Relaxed structures: NbSnSe2Te2

Sheets with different numbers of (100) layers were taken from layered NbSnSe2Te2, stacked as in the bulk. Indices refer to the conventional cell of the ordered crystal (P2/m). Each sheet stands free in vacuum, and its atoms and in-plane lattice relaxed.

NbSnSe2Te2 (P2/m), relaxed in PBE+D3(BJ) (VASP):
{"group": "P2/m", "cell": {"a": 6.118, "b": 3.675, "c": 7.057, "beta": 90.2}, "sites": [["Nb", "1a", 0, 0, 0], ["Se", "2m", 0.2463, 0, 0.7057], ["Sn", "1f", 0, 0.5, 0.5], ["Te", "2n", 0.2931, 0.5, 0.1635]]}

A sheet of NbSnSe2Te2 (P2/m), 1 layer, relaxed in PBE+D3(BJ) (VASP):
6
Lattice="7.0078 0 0 0 3.6333 0 0 0 16.6147" pbc="T T F"
Te 5.871 1.817 6.477
Se 2.078 0 6.788
Nb 0 0 8.307
Sn 3.504 1.817 8.307
Se 4.93 0 9.826
Te 1.137 1.817 10.137

A sheet of NbSnSe2Te2 (P2/m), 2 layers, relaxed in PBE+D3(BJ) (VASP):
12
Lattice="7.0124 0 0 0 3.6438 0 0 0 23.2082" pbc="T T F"
Te 5.894 1.822 6.71
Se 1.929 0 6.938
Sn 3.425 1.822 8.319
Nb 6.918 0 8.641
Se 4.788 0 9.967
Te 1.153 1.822 10.341
Te 5.771 1.822 12.867
Se 2.136 0 13.241
Nb 0.006 0 14.568
Sn 3.499 1.822 14.889
Se 4.994 0 16.271
Te 1.03 1.822 16.498
